V3NiP2 (Pm)

The starting structure is Materials Project mp-1216512.

VASP relaxed the atoms and the lattice in PBE, with PBE PAW potentials (P, V_pv, Ni_pv), a 520 eV cutoff, Gaussian smearing of 0.1 eV and 4×8×3 k-points along the computed cell's own vectors. The spins are collinear and spin–orbit coupling is left out, so no moment has an orbital part. An atom's moment is the part within a sphere round it, so the atoms' moments needn't add up to the cell's.

Computing times, on virtual CPUs of a shared Intel Xeon server
Method | k-points | Work | Runs | Total CPU time
PBE (VASP) | 4×8×3 | 1 cell of 18 atoms, relaxed | 5 | 4.7 h
A total includes any relaxation, mostly from another method's geometry, and further runs for band edges, spin states, other properties or references, whose cells and meshes can differ.

The PBE formation energy is against the pure elements, each relaxed by the same method, and has no fitted corrections. In a test on known compounds, such values lay typically 0.05 eV per atom from measured enthalpies, and over 0.18 in one case of ten. It doesn't show whether the crystal is stable against other compounds.

The crystal is monoclinic (Pm). Its 18-atom cell in POSCAR format:
V3NiP2
1.0
6.1643 0 0.0027
0 3.3224 0
-0.0493 0 10.7236
P V Ni
6 9 3
Direct
0.9974 0 0.6601
0.4896 0 0.1621
0.4911 0 0.8298
0.9906 0 0.3376
0.0203 0.5 0.9994
0.514 0.5 0.5124
0.8705 0 0.1264
0.8742 0 0.8711
0.3734 0 0.3787
0.6051 0.5 0.9967
0.1065 0.5 0.4995
0.1927 0.5 0.7913
0.6891 0.5 0.2911
0.7051 0.5 0.7069
0.1935 0.5 0.2142
0.2599 0 0.9979
0.7607 0 0.497
0.3661 0 0.6277

Spin moments in μB, in the same order of atoms:
PBE: 0.00 0.00 0.00 0.00 0.00 0.00 0.00 0.00 0.00 0.00 0.00 0.00 0.00 0.00 0.00 0.00 0.00 0.00

Net spin moment of the 18-atom cell: PBE gives 0.00 μB
Formation energy: PBE gives −0.778 eV/atom
Volume: PBE gives 12.20 Å³ per atom

In PBE the state given has no atom with a moment of 0.1 μB or more, and no gap or one of under 0.1 eV. Its spins started with sizes of 2.5 μB on V and 1.5 μB on Ni. The crystal was first relaxed from a start with parallel spins, and two other patterns of signs were then tried at that geometry. Both ended with much the same moments as the first. An order that wasn't tried may lie lower. The relaxation kept the symmetry of the atoms and their starting spins. Any distortions of under 0.02 Å were then averaged out.